Relaxed structures: PtNi5

In PtNi5, every Ni atom was replaced by Fe, Cu, Ru or Pd. Each began in the structure of PtNi5, and the atoms and the lattice relaxed within its symmetry.

PtFe5 (P4/mmm), spin-polarized, relaxed in PBE (VASP):
{"group": "P4/mmm", "cell": {"a": 2.902, "c": 8.922}, "sites": [["Fe", "1d", 0.5, 0.5, 0.5], ["Fe", "2g", 0, 0, 0.3412], ["Fe", "2h", 0.5, 0.5, 0.1877], ["Pt", "1a", 0, 0, 0]]}

PtRu5 (Pmmm), held on the lattice of PtNi5, relaxed in PBE (VASP):
{"group": "Pmmm", "cell": {"a": 2.601, "b": 3.537, "c": 7.703}, "sites": [["Pt", "1a", 0, 0, 0], ["Ru", "1h", 0.5, 0.5, 0.5], ["Ru", "2q", 0, 0, 0.3358], ["Ru", "2t", 0.5, 0.5, 0.1732]]}
